Relaxed structures: NaRhO2

In NaRhO2, a fraction x of the Na atoms was replaced by Li. Every composition used one cell of 12 atoms with 3 of these sites, and the atoms and the lattice relaxed.

NaRhO2 (R-3m), relaxed in PBE (VASP):
{"group": "R-3m", "cell": {"a": 3.158, "c": 15.497}, "sites": [["Na", "3a", 0, 0, 0], ["O", "6c", 0, 0, 0.2323], ["Rh", "3b", 0, 0, 0.5]]}

NaLi2Rh3O6 (C2/m), relaxed in r2SCAN (our DFT code):
{"group": "C2/m", "cell": {"a": 5.324, "b": 9.203, "c": 5.171, "beta": 110.24}, "sites": [["Li", "4g", 0, 0.3363, 0], ["Na", "2a", 0, 0, 0], ["O", "4i", 0.248, 0, 0.7214], ["O", "8j", 0.2366, 0.33, 0.7172], ["Rh", "2d", 0, 0.5, 0.5], ["Rh", "4h", 0, 0.166, 0.5]]}

LiRhO2 (R-3m), relaxed in PBE (VASP):
{"group": "R-3m", "cell": {"a": 3.079, "c": 14.154}, "sites": [["Li", "3a", 0, 0, 0], ["O", "6c", 0, 0, 0.2425], ["Rh", "3b", 0, 0, 0.5]]}
